Relaxed structures: LaSb2FeO6

In LaSb2FeO6 at 7.5 GPa, every Fe atom was replaced by Al, Co or Ni. Each began in the structure of LaSb2FeO6, and the atoms and the lattice relaxed at 7.5 GPa within its symmetry.

LaSb2AlO6 (R3), at 7.5 GPa, relaxed in PBEsol (VASP):
{"group": "R3", "cell": {"a": 5.77, "c": 13.271}, "sites": [["Al", "3a", 0, 0, 0.7173], ["La", "3a", 0, 0, 0.2486], ["O", "9b", 0.0826, 0.7477, 0.7786], ["O", "9b", 0.0895, 0.4195, 0.2807], ["Sb", "3a", 0, 0, 0.0092], ["Sb", "3a", 0, 0, 0.501]]}

LaSb2CoO6 (R3), at 7.5 GPa, spin-polarized, relaxed in PBEsol (VASP):
{"group": "R3", "cell": {"a": 5.658, "c": 13.58}, "sites": [["Co", "3a", 0, 0, 0.7175], ["La", "3a", 0, 0, 0.2539], ["O", "9b", 0.0374, 0.424, 0.2761], ["O", "9b", 0.0706, 0.7064, 0.7796], ["Sb", "3a", 0, 0, 0.0171], ["Sb", "3a", 0, 0, 0.4983]]}

LaSb2NiO6 (R3), at 7.5 GPa, spin-polarized, relaxed in PBEsol (VASP):
{"group": "R3", "cell": {"a": 5.66, "c": 13.579}, "sites": [["La", "3a", 0, 0, 0.2539], ["Ni", "3a", 0, 0, 0.7146], ["O", "9b", 0.0441, 0.4265, 0.2765], ["O", "9b", 0.0727, 0.7098, 0.7805], ["Sb", "3a", 0, 0, 0.0175], ["Sb", "3a", 0, 0, 0.497]]}
